Computed properties of HfTiTaSn (P4mm)

This crystal was built from HfTiNbSn (P4mm) by replacing Nb by Ta.

How was it computed?
The geometry is from r2SCAN (500 eV cutoff) under symmetry constraints. Values from the hybrid HSE06 follow a separate relaxation.

Computing times, on virtual CPUs of a shared AMD EPYC server
Method | k-points | One run
r2SCAN | 10×10×6 | 47 s on 1 CPU
r2SCAN+SOC | 10×10×6 | 76 s on 1 CPU
HSE06 | 8×8×5 | 2 min on 2 CPUs
PBEsol+DMFT (w2dynamics) | 16×16×8 | not given
One run is the wall time to compute the 4-atom cell from scratch, at fixed geometry with those k-points, plus any analysis of its bands, orbitals and charges, which differs between methods. DMFT's k-points and times are for primitive cells, which can have fewer atoms, and one run covers its bands and all the iterations of its loop.

The plasma energy is the unscreened one, from the bands' slopes on the Fermi surface, which was sampled on a fine grid of its own, and not on the k-mesh. It is not the plasmon's energy, which is shifted by transitions between bands. Among metals that have been measured, Drude fits to optical data mostly come within 10% of such values for simple and noble metals. They are up to about 40% lower for transition metals and their compounds, and lower still for strongly correlated ones. The mean over directions is a root mean square. Spin-orbit coupling can matter with Hf and Ta: in tests on metals with 5d elements, it lowered the plasma energy by 5% typically and 17% at most. The resistivity is only the part that phonons cause in a perfect, ordered crystal, by the Boltzmann equation with harmonic phonons and no thermal expansion. In tests, half of 74 compounds measured 1.1 to 2 times r2SCAN's value, or 1.2 to 2.1 times PBEsol's, in part from their defects. A quarter measured more, carbides often several times as much, and a few about a third less than was computed. Spin-orbit coupling is left out, and can matter with Hf or Ta: in tests with Ta, W, Re, Ir and Pt, leaving it out put the resistivity 4 to 36% low. The mean over directions is the inverse of the mean conductivity, and is near a polycrystal's value. HSE06 tends to make a metal's bands too wide and its moments too large, so a GGA is often nearer to measurement.

Where are the atoms?
Tetragonal, P4mm (No. 99), with a = 3.502 Å, c = 6.331 Å
Ti 1a (0, 0, 0.473)
Ta 1b (1/2, 1/2, 0.245)
Sn 1b (1/2, 1/2, 0.721)
Hf 1a (0, 0, 0.998)

What does the calculation predict?
Property | Method and value
Formation energy (eV/atom) | r2SCAN gives −0.241, HSE06 gives −0.250
Volume per atom (Å³) | r2SCAN gives 19.41, HSE06 gives 19.38
Resistivity from phonons at 300 K (mean over directions), in μΩ cm | r2SCAN gives 33.0
Drude plasma energy (mean over directions), in eV | r2SCAN gives 3.86

It has no band gap in r2SCAN, and the states at the Fermi level are mainly Ti d, Ta d and Hf d. It has none in HSE06 either. Dynamical mean-field theory (PBEsol+DMFT in w2dynamics; U = 3.7 eV and J = 0.57 eV on Ti d) describes the paramagnet at 600 K. Such results depend on U and J. The paramagnet is a Fermi liquid. It has a mass enhancement of 1.1 and no large unscreened d moment.

What is known of its stability?
At 0 K, r2SCAN finds no imaginary vibration in a supercell of 128 atoms.